Sn2CdIn (Fm-3m)

Sn2CdIn was modelled from Pd2AuIn (Fm-3m) by replacing Pd by Sn, then replacing Au by Cd.

How was it computed?
VASP relaxed the cell in PBE, with PBE PAW potentials (Cd, In_d, Sn_d), a 450 eV cutoff, Gaussian smearing of 0.1 eV. A copy was also relaxed with the machine-learned potential PET-OMAD-S.

Computing times, on virtual CPUs of a shared server
Method | k-points | One run
PBE (VASP) | 8×8×8 | 57 s on 1 CPU
PET-OMAD-S | n/a | under 1 s on 1 CPU
One run is the wall time to compute the 4-atom cell from scratch, at fixed geometry with those k-points, plus any analysis of its bands, orbitals and charges, which differs between methods.

A machine-learned potential finds that this structure, once disturbed, distorts and gains at least 32 meV per atom. The density of states is a broadened average over interpolated bands, and can be 20% or more from the value at the Fermi level itself. The Fermi velocity is from interpolated bands, which at times puts it 10 to 20% too low.

Where are the atoms?
data_Sn2CdIn
_symmetry_space_group_name_H-M 'Fm-3m'
_symmetry_Int_Tables_number 225
_cell_length_a 7.547
_cell_length_b 7.547
_cell_length_c 7.547
_cell_angle_alpha 90
_cell_angle_beta 90
_cell_angle_gamma 90
loop_
_atom_site_label
_atom_site_fract_x
_atom_site_fract_y
_atom_site_fract_z
Sn1 0.25 0.25 0.25
In1 0 0 0
Cd1 0 0 0.5

What does the calculation predict?
Formation energy (eV/atom): PBE gives 0.086, PET-OMAD-S gives 0.051
Volume per atom (Å³): PBE gives 26.87, PET-OMAD-S gives 24.97
Density of states at E_F (states/eV per atom): PBE gives 0.55
Highest phonon at Γ (cm⁻¹): PBE gives 81, PET-OMAD-S gives 95
Mean Fermi velocity (10⁵ m/s): PBE gives 8.8

It has no band gap in PBE. With 11×11×11 k-points in place of 8×8×8, PBE gives a mean Fermi velocity of 9.7 × 10⁵ m/s.

What is known of its stability?
At 0 K, PBE finds no imaginary vibration at the zone centre, though PET-OMAD-S finds almost no stiffness against one strain. In PBE it is unstable against its elements.